Relaxed structures: KLaTi2O6

In KLaTi2O6, one La atom in 4 was replaced by Ca, Zr or Ba. All runs used one cell of 40 atoms, in which the atoms and the lattice relaxed.

Ca substituting for La in KLaTi2O6 (Imm2), 1 in 4, relaxed in r2SCAN:
{"group": "Fmm2", "cell": {"a": 11.031, "b": 15.564, "c": 11.051}, "sites": [["Ca", "4a", 0, 0, 0.7614], ["K", "8c", 0, 0.25, 0.7507], ["K", "8d", 0.25, 0, 0.5009], ["La", "4a", 0, 0, 0.2535], ["La", "8b", 0.25, 0.25, 0.0029], ["O", "4a", 0, 0, 0.0267], ["O", "4a", 0, 0, 0.5258], ["O", "8b", 0.25, 0.25, 0.2748], ["O", "8c", 0, 0.2497, 0.9862], ["O", "8d", 0.2455, 0, 0.2358], ["O", "16e", 0.121, 0.1152, 0.3695], ["O", "16e", 0.1219, 0.1147, 0.8691], ["O", "16e", 0.1284, 0.1353, 0.1187], ["O", "16e", 0.1304, 0.1367, 0.6178], ["Ti", "8c", 0, 0.1235, 0.5051], ["Ti", "8c", 0, 0.125, 0.0025], ["Ti", "16e", 0.2475, 0.1238, 0.7534]]}

Ca substituting for La in KLaTi2O6 (Imm2), 1 in 4, relaxed in PBEsol:
{"group": "Fmm2", "cell": {"a": 10.984, "b": 15.486, "c": 11.002}, "sites": [["Ca", "4a", 0, 0, 0.7611], ["K", "8c", 0, 0.25, 0.2506], ["K", "8d", 0.25, 0, 0.0008], ["La", "4a", 0, 0, 0.2538], ["La", "8b", 0.25, 0.25, 0.003], ["O", "4a", 0, 0, 0.0303], ["O", "4a", 0, 0, 0.5298], ["O", "8b", 0.25, 0.25, 0.2782], ["O", "8c", 0, 0.2498, 0.985], ["O", "8d", 0.2445, 0, 0.2346], ["O", "16e", 0.1203, 0.1141, 0.3693], ["O", "16e", 0.1214, 0.1135, 0.8688], ["O", "16e", 0.129, 0.1366, 0.1184], ["O", "16e", 0.1312, 0.138, 0.6176], ["Ti", "8c", 0, 0.1236, 0.5044], ["Ti", "8c", 0, 0.1251, 0.002], ["Ti", "16e", 0.2476, 0.1239, 0.7528]]}

Ca substituting for La in KLaTi2O6 (Imm2), 1 in 4, relaxed in r2SCAN+D3(BJ):
{"group": "Fmm2", "cell": {"a": 10.993, "b": 15.511, "c": 11.009}, "sites": [["Ca", "4a", 0, 0, 0.7595], ["K", "8c", 0, 0.25, 0.2505], ["K", "8d", 0.25, 0, 0.0006], ["La", "4a", 0, 0, 0.2526], ["La", "8b", 0.25, 0.25, 0.0024], ["O", "4a", 0, 0, 0.027], ["O", "4a", 0, 0, 0.5271], ["O", "8b", 0.25, 0.25, 0.2752], ["O", "8c", 0, 0.2497, 0.9865], ["O", "8d", 0.2458, 0, 0.2361], ["O", "16e", 0.121, 0.1152, 0.3701], ["O", "16e", 0.1218, 0.1147, 0.8696], ["O", "16e", 0.1284, 0.1351, 0.1194], ["O", "16e", 0.1305, 0.1368, 0.6184], ["Ti", "8c", 0, 0.1234, 0.5043], ["Ti", "8c", 0, 0.1249, 0.0014], ["Ti", "16e", 0.2476, 0.1238, 0.7526]]}

Zr substituting for La in KLaTi2O6 (Imm2), 1 in 4, spin-polarized, relaxed in r2SCAN:
{"group": "Fmm2", "cell": {"a": 11.077, "b": 15.507, "c": 11.007}, "sites": [["K", "8c", 0, 0.2491, 0.7495], ["K", "8d", 0.2474, 0, 0.4998], ["La", "4a", 0, 0, 0.7482], ["La", "8b", 0.25, 0.25, 0.4954], ["O", "4a", 0, 0, 0.4143], ["O", "4a", 0, 0, 0.9706], ["O", "8b", 0.25, 0.25, 0.2158], ["O", "8c", 0, 0.2482, 0.0204], ["O", "8d", 0.2389, 0, 0.7725], ["O", "16e", 0.1131, 0.0979, 0.1442], ["O", "16e", 0.1203, 0.1105, 0.6281], ["O", "16e", 0.1285, 0.1366, 0.8849], ["O", "16e", 0.1335, 0.1438, 0.3835], ["Ti", "8c", 0, 0.124, 0.9976], ["Ti", "8c", 0, 0.1284, 0.4897], ["Ti", "16e", 0.2477, 0.1225, 0.7495], ["Zr", "4a", 0, 0, 0.2247]]}

Zr substituting for La in KLaTi2O6 (Imm2), 1 in 4, spin-polarized, relaxed in PBEsol:
{"group": "Fmm2", "cell": {"a": 11.025, "b": 15.427, "c": 10.956}, "sites": [["K", "8c", 0, 0.2493, 0.7498], ["K", "8d", 0.2475, 0, 0.4999], ["La", "4a", 0, 0, 0.7481], ["La", "8b", 0.25, 0.25, 0.4949], ["O", "4a", 0, 0, 0.4146], ["O", "4a", 0, 0, 0.969], ["O", "8b", 0.25, 0.25, 0.2146], ["O", "8c", 0, 0.2483, 0.0211], ["O", "8d", 0.2376, 0, 0.7729], ["O", "16e", 0.1131, 0.0974, 0.144], ["O", "16e", 0.1198, 0.1103, 0.6279], ["O", "16e", 0.1288, 0.1373, 0.885], ["O", "16e", 0.1339, 0.1442, 0.3833], ["Ti", "8c", 0, 0.1241, 0.9981], ["Ti", "8c", 0, 0.128, 0.4905], ["Ti", "16e", 0.2475, 0.1227, 0.7498], ["Zr", "4a", 0, 0, 0.2247]]}

Zr substituting for La in KLaTi2O6 (Imm2), 1 in 4, spin-polarized, relaxed in r2SCAN+D3(BJ):
{"group": "Fmm2", "cell": {"a": 11.036, "b": 15.446, "c": 10.973}, "sites": [["K", "8c", 0, 0.2491, 0.7497], ["K", "8d", 0.2476, 0, 0.4999], ["La", "4a", 0, 0, 0.7487], ["La", "8b", 0.25, 0.25, 0.4956], ["O", "4a", 0, 0, 0.4158], ["O", "4a", 0, 0, 0.9704], ["O", "8b", 0.25, 0.25, 0.2158], ["O", "8c", 0, 0.2483, 0.0206], ["O", "8d", 0.2398, 0, 0.7726], ["O", "16e", 0.113, 0.098, 0.1437], ["O", "16e", 0.1203, 0.1104, 0.6277], ["O", "16e", 0.1286, 0.1366, 0.8846], ["O", "16e", 0.1334, 0.1437, 0.383], ["Ti", "8c", 0, 0.1241, 0.9981], ["Ti", "8c", 0, 0.1277, 0.4903], ["Ti", "16e", 0.2479, 0.1226, 0.7499], ["Zr", "4a", 0, 0, 0.225]]}

Ba substituting for La in KLaTi2O6 (Imm2), 1 in 4, spin-polarized, relaxed in r2SCAN:
{"group": "Fmm2", "cell": {"a": 11.11, "b": 15.631, "c": 11.148}, "sites": [["Ba", "4a", 0, 0, 0.752], ["K", "8c", 0, 0.2486, 0.7523], ["K", "8d", 0.2496, 0, 0.0024], ["La", "4a", 0, 0, 0.2601], ["La", "8b", 0.25, 0.25, 0.0115], ["O", "4a", 0, 0, 0.0054], ["O", "4a", 0, 0, 0.4881], ["O", "8b", 0.25, 0.25, 0.2418], ["O", "8c", 0, 0.2496, 0.4966], ["O", "8d", 0.2407, 0, 0.2469], ["O", "16e", 0.1228, 0.1257, 0.3692], ["O", "16e", 0.1242, 0.1282, 0.1216], ["O", "16e", 0.1282, 0.1281, 0.6172], ["O", "16e", 0.1303, 0.1284, 0.8754], ["Ti", "8c", 0, 0.1247, 0.0078], ["Ti", "8c", 0, 0.1262, 0.5056], ["Ti", "16e", 0.2493, 0.1253, 0.2578]]}

Ba substituting for La in KLaTi2O6 (Imm2), 1 in 4, spin-polarized, relaxed in PBEsol:
{"group": "Fmm2", "cell": {"a": 11.038, "b": 15.588, "c": 11.058}, "sites": [["Ba", "4a", 0, 0, 0.7514], ["K", "8c", 0, 0.2486, 0.7515], ["K", "8d", 0.2493, 0, 0.0019], ["La", "4a", 0, 0, 0.263], ["La", "8b", 0.25, 0.25, 0.0059], ["O", "4a", 0, 0, 0.0188], ["O", "4a", 0, 0, 0.4979], ["O", "8b", 0.25, 0.25, 0.2601], ["O", "8c", 0, 0.2491, 0.4906], ["O", "8d", 0.2396, 0, 0.2416], ["O", "16e", 0.1209, 0.1209, 0.3684], ["O", "16e", 0.1269, 0.1345, 0.12], ["O", "16e", 0.1281, 0.1239, 0.8749], ["O", "16e", 0.1299, 0.132, 0.6171], ["Ti", "8c", 0, 0.1249, 0.0068], ["Ti", "8c", 0, 0.1264, 0.504], ["Ti", "16e", 0.2499, 0.1252, 0.2557]]}

Ba substituting for La in KLaTi2O6 (Imm2), 1 in 4, spin-polarized, relaxed in r2SCAN+D3(BJ):
{"group": "Fmm2", "cell": {"a": 11.06, "b": 15.597, "c": 11.083}, "sites": [["Ba", "4a", 0, 0, 0.7516], ["K", "8c", 0, 0.2486, 0.7518], ["K", "8d", 0.2497, 0, 0.0018], ["La", "4a", 0, 0, 0.2577], ["La", "8b", 0.25, 0.25, 0.009], ["O", "4a", 0, 0, 0.0063], ["O", "4a", 0, 0, 0.4888], ["O", "8b", 0.25, 0.25, 0.2435], ["O", "8c", 0, 0.2496, 0.4973], ["O", "8d", 0.2407, 0, 0.2474], ["O", "16e", 0.1229, 0.1259, 0.3701], ["O", "16e", 0.1243, 0.1279, 0.1226], ["O", "16e", 0.1286, 0.1281, 0.618], ["O", "16e", 0.1298, 0.1284, 0.8762], ["Ti", "8c", 0, 0.1248, 0.0064], ["Ti", "8c", 0, 0.1259, 0.5045], ["Ti", "16e", 0.2494, 0.1253, 0.2563]]}
